Crystal record: CaLa2Ru (P4/mmm)

This crystal was built from CaY2Ru (P4/mmm) by replacing Y by La.

Structure relaxed by r2SCAN in our DFT code. Relaxed separately: the hybrid HSE06 (our DFT code).

Computing times, on virtual CPUs of a shared AMD EPYC server
Method | k-points | One run
r2SCAN (our DFT code) | 11×11×4 | 44 s on 1 CPU
LAK (VASP) | 11×11×4 | not given
HSE06 (our DFT code) | 10×10×4 | 68 s on 4 CPUs
One run is the wall time to compute the 4-atom cell from scratch, at fixed geometry with those k-points, plus any analysis of its bands, orbitals and charges, which differs between methods.

The plasma energy is the unscreened one, from the bands' slopes on the Fermi surface, which was sampled on a fine grid of its own, and not on the k-mesh. It is not the plasmon's energy, which is shifted by transitions between bands. Among metals that have been measured, Drude fits to optical data mostly come within 10% of such values for simple and noble metals. They are up to about 40% lower for transition metals and their compounds, and lower still for strongly correlated ones. The mean over directions is a root mean square. The product ρλ of resistivity and mean free path follows from the Fermi surface alone, which was sampled on a fine grid of its own, and not on the k-mesh. It assumes one mean free path λ for all electrons, and gives neither ρ nor λ by itself. The smaller it is, the less resistivity a thin film's or wire's surfaces add. As a guide to real films it is rough: among metals that have been measured, fits to resistivity against thickness match it for some, and are larger for most, at times tenfold. The mean over directions is a harmonic one, and can be far from the value in any one direction: here the values in the basal plane and along c differ by a factor of up to 1.5. HSE06 tends to make a metal's bands too wide and its moments too large, so a GGA is often nearer to measurement.

The crystal is tetragonal (P4/mmm). Its primitive cell in extended XYZ format, in Å:
4
Lattice="3.5608 0 0 0 3.5608 0 0 0 10.2488" pbc="T T T"
Ca 0 0 0
La 1.78 1.78 3.411
La 1.78 1.78 6.838
Ru 0 0 5.124

Method | Formation energy (eV/atom) | Volume per atom (Å³) | Drude plasma energy (mean over directions), in eV | Resistivity times mean free path, ρλ (mean over directions), in 10⁻¹⁶ Ω m²
r2SCAN | −0.115 | 32.49 | 2.90 | 22.1
HSE06 | −0.157 | 32.61 | n/a | n/a

It has no band gap in r2SCAN. It has none in HSE06 either.

At 0 K, PBEsol in our DFT code finds an imaginary vibration in a supercell of 128 atoms, which may only come from too few k-points, though PBEsol in the program VASP finds no imaginary vibration at the zone centre.